Relaxed structures: YCd

In YCd, a fraction x of the Y atoms was replaced by Lu. Every composition used one cell of 6 atoms with 3 of these sites, and the atoms and the lattice relaxed.

YCd (R-3m), relaxed in r2SCAN (VASP):
{"group": "R-3m", "cell": {"a": 5.286, "c": 6.476}, "sites": [["Cd", "3a", 0, 0, 0], ["Y", "3b", 0, 0, 0.5]]}

YCd (R-3m), relaxed in PBEsol (VASP):
{"group": "R-3m", "cell": {"a": 5.217, "c": 6.399}, "sites": [["Cd", "3a", 0, 0, 0], ["Y", "3b", 0, 0, 0.5]]}

Y2LuCd3 (P-3m1), relaxed in PBEsol (VASP):
{"group": "P-3m1", "cell": {"a": 5.182, "c": 6.35}, "sites": [["Cd", "1a", 0, 0, 0], ["Cd", "2d", "1/3", "2/3", 0.6697], ["Lu", "1b", 0, 0, 0.5], ["Y", "2d", "1/3", "2/3", 0.1749]]}

YLu2Cd3 (P-3m1), relaxed in PBEsol (VASP):
{"group": "P-3m1", "cell": {"a": 5.145, "c": 6.305}, "sites": [["Cd", "1a", 0, 0, 0], ["Cd", "2d", "1/3", "2/3", 0.6658], ["Lu", "2d", "1/3", "2/3", 0.1595], ["Y", "1b", 0, 0, 0.5]]}

LuCd (R-3m), relaxed in r2SCAN (VASP):
{"group": "R-3m", "cell": {"a": 5.163, "c": 6.316}, "sites": [["Cd", "3a", 0, 0, 0], ["Lu", "3b", 0, 0, 0.5]]}

LuCd (R-3m), relaxed in PBEsol (VASP):
{"group": "R-3m", "cell": {"a": 5.108, "c": 6.254}, "sites": [["Cd", "3a", 0, 0, 0], ["Lu", "3b", 0, 0, 0.5]]}
